Relaxed structures: YNbO4

A uniaxial stress strained YNbO4 along [100]. Positive strain is tensile. The atoms and the rest of the lattice relaxed, so that the only stress is the imposed one.

YNbO4 (P2/c), relaxed in SOGGA (VASP):
{"group": "P2/c", "cell": {"a": 5.081, "b": 5.38, "c": 5.271, "beta": 96.15}, "sites": [["Nb", "2f", 0.5, 0.2984, 0.25], ["O", "4g", 0.2518, 0.077, 0.0965], ["O", "4g", 0.2634, 0.4422, 0.4818], ["Y", "2e", 0, 0.2405, 0.75]]}

YNbO4 (P2/c), relaxed in HISS (our DFT code):
{"group": "P2/c", "cell": {"a": 5.087, "b": 5.408, "c": 5.279, "beta": 95.97}, "sites": [["Nb", "2f", 0.5, 0.2998, 0.25], ["O", "4g", 0.2535, 0.0831, 0.0981], ["O", "4g", 0.2669, 0.4389, 0.4852], ["Y", "2e", 0, 0.2388, 0.75]]}

YNbO4 (P2/c), -2.4% uniaxial strain along [100], relaxed in HSE06 (our DFT code):
{"group": "P2/c", "cell": {"a": 4.973, "b": 5.479, "c": 5.328, "beta": 95.44}, "sites": [["Nb", "2f", 0.5, 0.2992, 0.25], ["O", "4g", 0.2529, 0.0838, 0.0954], ["O", "4g", 0.2625, 0.4384, 0.4826], ["Y", "2e", 0, 0.2383, 0.75]]}

YNbO4 (P2/c), -2.4% uniaxial strain along [100], relaxed in PBEsol (our DFT code):
{"group": "P2/c", "cell": {"a": 4.968, "b": 5.44, "c": 5.317, "beta": 95.49}, "sites": [["Nb", "2f", 0.5, 0.2976, 0.25], ["O", "4g", 0.2521, 0.0782, 0.0936], ["O", "4g", 0.2601, 0.4417, 0.4799], ["Y", "2e", 0, 0.2392, 0.75]]}

YNbO4 (P2/c), -2.4% uniaxial strain along [100], relaxed in r2SCAN (our DFT code):
{"group": "P2/c", "cell": {"a": 4.984, "b": 5.472, "c": 5.35, "beta": 95.07}, "sites": [["Nb", "2f", 0.5, 0.295, 0.25], ["O", "4g", 0.2534, 0.0793, 0.0921], ["O", "4g", 0.2604, 0.4402, 0.4775], ["Y", "2e", 0, 0.2397, 0.75]]}

YNbO4 (P2/c), -2.4% uniaxial strain along [100], relaxed in HISS (our DFT code):
{"group": "P2/c", "cell": {"a": 4.965, "b": 5.453, "c": 5.313, "beta": 95.47}, "sites": [["Nb", "2f", 0.5, 0.2996, 0.25], ["O", "4g", 0.2534, 0.0837, 0.0959], ["O", "4g", 0.2635, 0.4388, 0.4836], ["Y", "2e", 0, 0.2374, 0.75]]}

YNbO4 (P2/c), -1.2% uniaxial strain along [100], relaxed in HSE06 (our DFT code):
{"group": "P2/c", "cell": {"a": 5.035, "b": 5.456, "c": 5.31, "beta": 95.7}, "sites": [["Nb", "2f", 0.5, 0.2994, 0.25], ["O", "4g", 0.2529, 0.0835, 0.0965], ["O", "4g", 0.2642, 0.4386, 0.4835], ["Y", "2e", 0, 0.239, 0.75]]}

YNbO4 (P2/c), -1.2% uniaxial strain along [100], relaxed in PBEsol (our DFT code):
{"group": "P2/c", "cell": {"a": 5.029, "b": 5.417, "c": 5.299, "beta": 95.78}, "sites": [["Nb", "2f", 0.5, 0.2979, 0.25], ["O", "4g", 0.252, 0.078, 0.095], ["O", "4g", 0.2618, 0.4417, 0.4809], ["Y", "2e", 0, 0.2399, 0.75]]}

YNbO4 (P2/c), -1.2% uniaxial strain along [100], relaxed in r2SCAN (our DFT code):
{"group": "P2/c", "cell": {"a": 5.045, "b": 5.45, "c": 5.331, "beta": 95.35}, "sites": [["Nb", "2f", 0.5, 0.2955, 0.25], ["O", "4g", 0.2534, 0.0792, 0.0934], ["O", "4g", 0.2621, 0.4402, 0.4789], ["Y", "2e", 0, 0.2402, 0.75]]}

YNbO4 (P2/c), -1.2% uniaxial strain along [100], relaxed in HISS (our DFT code):
{"group": "P2/c", "cell": {"a": 5.026, "b": 5.43, "c": 5.296, "beta": 95.7}, "sites": [["Nb", "2f", 0.5, 0.2996, 0.25], ["O", "4g", 0.2535, 0.0833, 0.0969], ["O", "4g", 0.2652, 0.4389, 0.4843], ["Y", "2e", 0, 0.2382, 0.75]]}

YNbO4 (P2/c), +1.2% uniaxial strain along [100], relaxed in HSE06 (our DFT code):
{"group": "P2/c", "cell": {"a": 5.157, "b": 5.414, "c": 5.279, "beta": 96.3}, "sites": [["Nb", "2f", 0.5, 0.3, 0.25], ["O", "4g", 0.2528, 0.0832, 0.0991], ["O", "4g", 0.2676, 0.4386, 0.4854], ["Y", "2e", 0, 0.2401, 0.75]]}

YNbO4 (P2/c), +1.2% uniaxial strain along [100], relaxed in PBEsol (our DFT code):
{"group": "P2/c", "cell": {"a": 5.151, "b": 5.375, "c": 5.268, "beta": 96.45}, "sites": [["Nb", "2f", 0.5, 0.2988, 0.25], ["O", "4g", 0.2516, 0.0777, 0.0982], ["O", "4g", 0.2653, 0.4416, 0.483], ["Y", "2e", 0, 0.2409, 0.75]]}

YNbO4 (P2/c), +1.2% uniaxial strain along [100], relaxed in r2SCAN (our DFT code):
{"group": "P2/c", "cell": {"a": 5.167, "b": 5.411, "c": 5.297, "beta": 96.0}, "sites": [["Nb", "2f", 0.5, 0.2968, 0.25], ["O", "4g", 0.2531, 0.0792, 0.0964], ["O", "4g", 0.2656, 0.4401, 0.4816], ["Y", "2e", 0, 0.2411, 0.75]]}

YNbO4 (P2/c), +1.2% uniaxial strain along [100], relaxed in HISS (our DFT code):
{"group": "P2/c", "cell": {"a": 5.148, "b": 5.389, "c": 5.264, "beta": 96.25}, "sites": [["Nb", "2f", 0.5, 0.2999, 0.25], ["O", "4g", 0.2535, 0.0829, 0.0992], ["O", "4g", 0.2685, 0.4389, 0.4861], ["Y", "2e", 0, 0.2394, 0.75]]}

YNbO4 (P2/c), +2.4% uniaxial strain along [100], relaxed in HSE06 (our DFT code):
{"group": "P2/c", "cell": {"a": 5.218, "b": 5.394, "c": 5.265, "beta": 96.64}, "sites": [["Nb", "2f", 0.5, 0.3004, 0.25], ["O", "4g", 0.2527, 0.0832, 0.1005], ["O", "4g", 0.2693, 0.4385, 0.4863], ["Y", "2e", 0, 0.2405, 0.75]]}

YNbO4 (P2/c), +2.4% uniaxial strain along [100], relaxed in PBEsol (our DFT code):
{"group": "P2/c", "cell": {"a": 5.212, "b": 5.355, "c": 5.256, "beta": 96.84}, "sites": [["Nb", "2f", 0.5, 0.2994, 0.25], ["O", "4g", 0.2513, 0.0776, 0.1001], ["O", "4g", 0.267, 0.4415, 0.4838], ["Y", "2e", 0, 0.2412, 0.75]]}

YNbO4 (P2/c), +2.4% uniaxial strain along [100], relaxed in r2SCAN (our DFT code):
{"group": "P2/c", "cell": {"a": 5.229, "b": 5.392, "c": 5.282, "beta": 96.36}, "sites": [["Nb", "2f", 0.5, 0.2974, 0.25], ["O", "4g", 0.2529, 0.0793, 0.0981], ["O", "4g", 0.2674, 0.4399, 0.4828], ["Y", "2e", 0, 0.2414, 0.75]]}

YNbO4 (P2/c), +2.4% uniaxial strain along [100], relaxed in SOGGA (VASP):
{"group": "P2/c", "cell": {"a": 5.203, "b": 5.339, "c": 5.243, "beta": 96.86}, "sites": [["Nb", "2f", 0.5, 0.2993, 0.25], ["O", "4g", 0.2512, 0.0768, 0.1], ["O", "4g", 0.2669, 0.442, 0.4837], ["Y", "2e", 0, 0.2413, 0.75]]}

YNbO4 (P2/c), +2.4% uniaxial strain along [100], relaxed in HISS (our DFT code):
{"group": "P2/c", "cell": {"a": 5.209, "b": 5.369, "c": 5.251, "beta": 96.57}, "sites": [["Nb", "2f", 0.5, 0.3002, 0.25], ["O", "4g", 0.2534, 0.0828, 0.1005], ["O", "4g", 0.2703, 0.4388, 0.4869], ["Y", "2e", 0, 0.2398, 0.75]]}

YNbO4 (P2/c), +2.4% uniaxial strain along [100], other dimensions held, relaxed in HSE06 (our DFT code):
{"group": "P2/c", "cell": {"a": 5.218, "b": 5.434, "c": 5.295, "beta": 96.13}, "sites": [["Nb", "2f", 0.5, 0.3004, 0.25], ["O", "4g", 0.253, 0.0859, 0.1001], ["O", "4g", 0.2695, 0.4374, 0.4869], ["Y", "2e", 0, 0.2401, 0.75]]}

YNbO4 (P2/c), +2.4% uniaxial strain along [100], other dimensions held, relaxed in PBEsol (our DFT code):
{"group": "P2/c", "cell": {"a": 5.212, "b": 5.396, "c": 5.284, "beta": 96.24}, "sites": [["Nb", "2f", 0.5, 0.2991, 0.25], ["O", "4g", 0.2515, 0.0803, 0.0997], ["O", "4g", 0.2671, 0.4407, 0.4843], ["Y", "2e", 0, 0.2408, 0.75]]}

YNbO4 (P2/c), +2.4% uniaxial strain along [100], other dimensions held, relaxed in r2SCAN (our DFT code):
{"group": "P2/c", "cell": {"a": 5.229, "b": 5.43, "c": 5.314, "beta": 95.81}, "sites": [["Nb", "2f", 0.5, 0.2971, 0.25], ["O", "4g", 0.2532, 0.0817, 0.0977], ["O", "4g", 0.2674, 0.4391, 0.4828], ["Y", "2e", 0, 0.2412, 0.75]]}

YNbO4 (P2/c), +2.4% uniaxial strain along [100], other dimensions held, relaxed in HISS (our DFT code):
{"group": "P2/c", "cell": {"a": 5.209, "b": 5.409, "c": 5.28, "beta": 96.11}, "sites": [["Nb", "2f", 0.5, 0.3005, 0.25], ["O", "4g", 0.2535, 0.0857, 0.1005], ["O", "4g", 0.2706, 0.4376, 0.4878], ["Y", "2e", 0, 0.2391, 0.75]]}
